Relaxed structures: Hf6GeAs2

In Hf6GeAs2, one Hf atom in 18 (12-fold site) was replaced by Ti, Zr or Nb. All runs used one cell of 27 atoms, in which the atoms and the lattice relaxed.

Hf6GeAs2 (P31m), relaxed in r2SCAN+D3(BJ):
{"group": "P31m", "cell": {"a": 7.196, "c": 3.792}, "sites": [["As", "2b", "1/3", "2/3", 0.5], ["Ge", "1a", 0, 0, 0.0003], ["Hf", "3c", 0, 0.254, 0.5003], ["Hf", "3c", 0, 0.5924, 0.9997]]}

Hf6GeAs2 (P31m), relaxed in HSE12s:
{"group": "P31m", "cell": {"a": 7.232, "c": 3.825}, "sites": [["As", "2b", "1/3", "2/3", 0.5], ["Ge", "1a", 0, 0, 0.9997], ["Hf", "3c", 0, 0.2533, 0.4997], ["Hf", "3c", 0, 0.5926, 0.0004]]}

Ti substituting for Hf (12-fold site) in Hf6GeAs2 (P31m), 1 in 18, relaxed in r2SCAN:
27
Lattice="3.5932 -6.2416 3.8043 3.5932 6.2416 3.8043 -7.1861 0 3.8041" pbc="T T T"
Hf 0.926 -1.576 1.926
Hf -1.825 0 1.874
Hf 0.926 1.576 1.926
Hf 2.14 -3.69 3.805
Hf -1.473 -2.527 3.805
Ge -7.15 0 3.807
Hf -4.229 0 3.817
Ge -0.067 0 3.83
Hf 2.951 0 3.791
Hf -1.473 2.527 3.805
Hf 2.14 3.69 3.805
As -0.005 -4.154 5.709
As 3.593 -2.091 5.707
As -3.548 -2.04 5.704
Hf 0.906 -1.573 5.707
Ti -1.815 0 5.705
Hf 5.357 0 5.738
Hf 0.906 1.573 5.707
As -3.548 2.04 5.704
As 3.593 2.091 5.707
As -0.005 4.154 5.709
Hf -1.466 -2.541 7.602
Ge -0.08 0 7.583
Hf 2.913 0 7.606
Hf -1.466 2.541 7.602
Hf 0.9 -1.582 9.489
Hf 0.9 1.582 9.489

Ti substituting for Hf (12-fold site) in Hf6GeAs2 (P31m), 1 in 18, relaxed in PBEsol:
27
Lattice="3.5718 -6.2078 3.766 3.5718 6.2078 3.766 -7.1434 0 3.7659" pbc="T T T"
Hf 0.926 -1.572 1.907
Hf -1.822 0 1.855
Hf 0.926 1.572 1.907
Hf 2.125 -3.667 3.767
Hf -1.465 -2.517 3.767
Ge -7.108 0 3.768
Hf -4.199 0 3.779
Ge -0.069 0 3.794
Hf 2.938 0 3.752
Hf -1.465 2.517 3.767
Hf 2.125 3.667 3.767
Hf -2.674 -4.629 5.625
As 3.572 -2.081 5.65
As -3.524 -2.029 5.647
Ti -1.817 0 5.646
As -3.524 2.029 5.647
As 3.572 2.081 5.65
Hf -2.674 4.629 5.625
As -0.005 -4.132 5.651
Hf 0.905 -1.571 5.651
Hf 5.314 0 5.681
Hf 0.905 1.571 5.651
As -0.005 4.132 5.651
Hf -1.457 -2.534 7.526
Ge -0.086 0 7.504
Hf 2.899 0 7.53
Hf -1.457 2.534 7.526

Ti substituting for Hf (12-fold site) in Hf6GeAs2 (P31m), 1 in 18, relaxed in r2SCAN+D3(BJ):
27
Lattice="3.5781 -6.2161 3.7838 3.5781 6.2161 3.7838 -7.156 0 3.7836" pbc="T T T"
Hf 0.923 -1.57 1.915
Hf -1.819 0 1.864
Hf 0.923 1.57 1.915
Hf 2.131 -3.674 3.785
Hf -1.467 -2.518 3.785
Ge -7.121 0 3.786
Hf -4.21 0 3.796
Ge -0.066 0 3.81
Hf 2.94 0 3.77
Hf -1.467 2.518 3.785
Hf 2.131 3.674 3.785
Hf -2.681 -4.639 5.654
As -0.005 -4.138 5.678
As 3.578 -2.082 5.677
As -3.533 -2.032 5.674
Hf 0.903 -1.569 5.677
Ti -1.81 0 5.674
Hf 5.332 0 5.706
Hf 0.903 1.569 5.677
As -3.533 2.032 5.674
As 3.578 2.082 5.677
As -0.005 4.138 5.678
Hf -2.681 4.639 5.654
Ge -0.08 0 7.541
Hf -1.46 -2.533 7.561
Hf 2.902 0 7.565
Hf -1.46 2.533 7.561

Zr substituting for Hf (12-fold site) in Hf6GeAs2 (P31m), 1 in 18, relaxed in r2SCAN:
27
Lattice="3.6176 -6.2641 3.8146 3.6176 6.2641 3.8146 -7.2351 0 3.8145" pbc="T T T"
Hf 0.918 -1.587 1.906
Hf -1.837 0 1.913
Hf 0.918 1.587 1.906
Hf 2.141 -3.716 3.813
Hf -1.473 -2.557 3.811
Hf -4.292 0 3.811
Ge 0.001 0 3.815
Hf 2.944 0 3.815
Hf -1.473 2.557 3.811
Hf 2.141 3.716 3.813
Hf -2.694 -4.681 5.726
As 0.001 -4.174 5.722
As -3.626 -2.108 5.722
As 3.622 -2.089 5.721
Hf 0.927 -1.59 5.722
Zr -1.85 0 5.723
Hf 5.402 0 5.719
Hf 0.927 1.59 5.722
As -3.626 2.108 5.722
As 3.622 2.089 5.721
As 0.001 4.174 5.722
Hf -2.694 4.681 5.726
Hf -1.473 -2.553 7.63
Ge 0.004 0 7.63
Hf 2.951 0 7.628
Ge 7.226 0 7.632
Hf -1.473 2.553 7.63

Zr substituting for Hf (12-fold site) in Hf6GeAs2 (P31m), 1 in 18, relaxed in PBEsol:
27
Lattice="3.5961 -6.2282 3.7756 3.5961 6.2282 3.7756 -7.1922 0 3.7756" pbc="T T T"
Ge -0.006 0 0.003
Hf 0.917 -1.585 1.888
Hf -1.834 0 1.891
Hf 0.917 1.585 1.888
Hf 2.128 -3.69 3.775
Hf -1.467 -2.545 3.772
Hf -4.262 0 3.772
Ge -0.001 0 3.776
Hf 2.931 0 3.777
Hf -1.467 2.545 3.772
Hf 2.128 3.69 3.775
Hf -2.675 -4.648 5.666
As 0.001 -4.149 5.664
As -3.602 -2.094 5.664
As 3.601 -2.077 5.663
Hf 0.925 -1.588 5.663
Zr -1.847 0 5.664
Hf 5.362 0 5.662
Hf 0.925 1.588 5.663
As -3.602 2.094 5.664
As 3.601 2.077 5.663
As 0.001 4.149 5.664
Hf -2.675 4.648 5.666
Hf 2.938 0 7.55
Hf -1.469 -2.54 7.551
Ge 0.002 0 7.551
Hf -1.469 2.54 7.551

Zr substituting for Hf (12-fold site) in Hf6GeAs2 (P31m), 1 in 18, relaxed in r2SCAN+D3(BJ):
27
Lattice="3.6025 -6.2386 3.7941 3.6025 6.2386 3.7941 -7.2049 0 3.794" pbc="T T T"
Ge -0.007 0 0.003
Hf 0.915 -1.582 1.896
Hf -1.83 0 1.902
Hf 0.915 1.582 1.896
Hf 2.132 -3.699 3.793
Hf -1.467 -2.548 3.791
Hf -4.273 0 3.791
Ge 0.002 0 3.794
Hf 2.933 0 3.795
Hf -1.467 2.548 3.791
Hf 2.132 3.699 3.793
Hf -2.683 -4.661 5.695
As 0.001 -4.157 5.692
As -3.611 -2.099 5.691
As 3.607 -2.08 5.69
Hf 0.924 -1.585 5.691
Zr -1.844 0 5.692
Hf 5.378 0 5.689
Hf 0.924 1.585 5.691
As -3.611 2.099 5.691
As 3.607 2.08 5.69
As 0.001 4.157 5.692
Hf -2.683 4.661 5.695
Hf -1.469 -2.543 7.588
Ge 0.004 0 7.588
Hf 2.941 0 7.587
Hf -1.469 2.543 7.588

Nb substituting for Hf (12-fold site) in Hf6GeAs2 (P31m), 1 in 18, relaxed in r2SCAN:
27
Lattice="3.6074 -6.2514 3.7996 3.6074 6.2514 3.7996 -7.2129 0 3.7977" pbc="T T T"
Hf 0.92 -1.58 1.917
Hf -1.834 0 1.899
Hf 0.92 1.58 1.917
Hf 2.142 -3.696 3.802
Hf -1.489 -2.521 3.812
Ge -7.202 0 3.806
Hf -4.235 0 3.837
Ge -0.035 0 3.822
Hf 2.977 0 3.766
Hf -1.489 2.521 3.812
Hf 2.142 3.696 3.802
As -0.009 -4.158 5.708
As -3.593 -2.093 5.692
As 3.621 -2.09 5.697
Hf 0.943 -1.586 5.696
Nb -1.851 0 5.696
Hf 5.387 0 5.703
Hf 0.943 1.586 5.696
As -3.593 2.093 5.692
As 3.621 2.09 5.697
As -0.009 4.158 5.708
Hf -1.482 -2.53 7.58
Ge -0.044 0 7.567
Hf 2.938 0 7.596
Hf -1.482 2.53 7.58
Hf 0.91 -1.569 9.481
Hf 0.91 1.569 9.481

Nb substituting for Hf (12-fold site) in Hf6GeAs2 (P31m), 1 in 18, relaxed in PBEsol:
27
Lattice="3.5849 -6.2123 3.7649 3.5849 6.2123 3.7649 -7.1683 0 3.7634" pbc="T T T"
Hf 0.921 -1.575 1.899
Hf -1.831 0 1.879
Hf 0.921 1.575 1.899
Hf 2.959 0 3.737
Hf 2.128 -3.669 3.766
Hf -1.482 -2.508 3.775
Ge -7.158 0 3.77
Hf -4.209 0 3.796
Ge -0.037 0 3.785
Hf -1.482 2.508 3.775
Hf 2.128 3.669 3.766
Hf -2.677 -4.644 5.63
As -3.566 -2.071 5.642
As 3.596 -2.079 5.646
Hf 0.936 -1.58 5.645
Nb -1.841 0 5.645
Hf 0.936 1.58 5.645
As -3.566 2.071 5.642
As 3.596 2.079 5.646
Hf -2.677 4.644 5.63
As -0.008 -4.132 5.655
Hf 5.344 0 5.653
As -0.008 4.132 5.655
Hf -1.473 -2.52 7.514
Ge -0.046 0 7.501
Hf 2.923 0 7.527
Hf -1.473 2.52 7.514

Nb substituting for Hf (12-fold site) in Hf6GeAs2 (P31m), 1 in 18, relaxed in r2SCAN+D3(BJ):
27
Lattice="3.5925 -6.2236 3.7791 3.5925 6.2236 3.7791 -7.1835 0 3.7776" pbc="T T T"
Ge 0.007 0 0.007
Hf 0.917 -1.572 1.907
Hf -1.83 0 1.887
Hf 0.917 1.572 1.907
Hf 2.964 0 3.749
Hf 2.135 -3.677 3.781
Hf -1.485 -2.511 3.791
Hf -4.219 0 3.815
Ge -0.038 0 3.802
Hf -1.485 2.511 3.791
Hf 2.135 3.677 3.781
As -0.009 -4.14 5.676
As -3.579 -2.084 5.662
As 3.606 -2.081 5.667
Hf 0.939 -1.58 5.665
Nb -1.846 0 5.667
Hf 5.362 0 5.672
Hf 0.939 1.58 5.665
As -3.579 2.084 5.662
As 3.606 2.081 5.667
As -0.009 4.14 5.676
Hf -1.473 -2.523 7.541
Ge -0.044 0 7.527
Hf -1.473 2.523 7.541
Hf 2.927 0 7.554
Hf 0.908 -1.564 9.431
Hf 0.908 1.564 9.431

Nb substituting for Hf (12-fold site) in Hf6GeAs2 (P31m), 1 in 18, relaxed in HSE12s:
27
Lattice="3.6083 -6.2528 3.8119 3.6083 6.2528 3.8119 -7.2148 0 3.8101" pbc="T T T"
Hf 0.919 -1.577 1.924
Hf -1.829 0 1.903
Hf 0.919 1.577 1.924
Hf 2.142 -3.697 3.814
Hf -1.492 -2.518 3.828
Ge -7.2 0 3.817
Ge -0.04 0 3.835
Hf 2.979 0 3.777
Hf -1.492 2.518 3.828
Hf 2.142 3.697 3.814
Hf -4.232 0 3.851
As -0.01 -4.159 5.727
As -3.588 -2.086 5.71
As 3.622 -2.091 5.715
Hf 0.941 -1.583 5.715
Nb -1.844 0 5.714
Hf 5.391 0 5.724
Hf 0.941 1.583 5.715
As -3.588 2.086 5.71
As 3.622 2.091 5.715
As -0.01 4.159 5.727
Hf -1.483 -2.528 7.603
Ge -0.052 0 7.591
Hf 2.936 0 7.622
Hf -1.483 2.528 7.603
Hf 0.908 -1.568 9.51
Hf 0.908 1.568 9.51
